Monoclinic Co2Pd2SiGe from first principles

Co2Pd2SiGe was built from Co2Ni2SiGe (Pm; itself made from Ni2Si by substitution) by replacing Ni by Pd.

The geometry is from PBE (420 eV cutoff) under symmetry constraints. Values from the machine-learned potential PET-OMat-S follow a separate relaxation.

Computing times, on virtual CPUs of a shared Intel Xeon (Granite Rapids) server
Method | k-points | One run
PBE | 6×8×5 | 91 s on 16 CPUs
PET-OMat-S | n/a | under 1 s on 1 CPU
One run is the wall time to compute the 12-atom cell from scratch, at fixed geometry with those k-points, plus any analysis of its bands, orbitals and charges, which differs between methods.

The density of states is a broadened average over interpolated bands, and can be 20% or more from the value at the Fermi level itself. The spins were started parallel, and another order may lie lower.

data_Co2Pd2SiGe
_symmetry_space_group_name_H-M 'Pm'
_symmetry_Int_Tables_number 6
_cell_length_a 5.672
_cell_length_b 3.786
_cell_length_c 7.357
_cell_angle_alpha 90
_cell_angle_beta 90.16
_cell_angle_gamma 90
loop_
_atom_site_label
_atom_site_fract_x
_atom_site_fract_y
_atom_site_fract_z
Si1 0.7104 0 0.629
Si2 0.7451 0.5 0.1129
Co1 0.5398 0 0.2899
Co2 0.4774 0.5 0.7019
Co3 0.6501 0 0.9423
Co4 0.3624 0.5 0.0594
Pd1 0.0306 0 0.1805
Pd2 0.9507 0.5 0.8204
Pd3 0.1579 0 0.565
Pd4 0.8221 0.5 0.4357
Ge1 0.2983 0.5 0.3755
Ge2 0.2553 0 0.8874

Formation energy (eV/atom): PBE gives −0.367, PET-OMat-S gives −0.378
Spin moment per atom (μB): PBE gives 0.19
Volume per atom (Å³): PBE gives 13.17, PET-OMat-S gives 13.13
Bulk modulus (GPa): PET-OMat-S gives 164
Density of states within 0.4 eV of E_F (states/eV per atom): PBE gives 0.66

It has no band gap in PBE, and the states at the Fermi level are mainly Co d.

At 0 K, PET-OMat-S finds no imaginary vibration in a supercell of 48 atoms.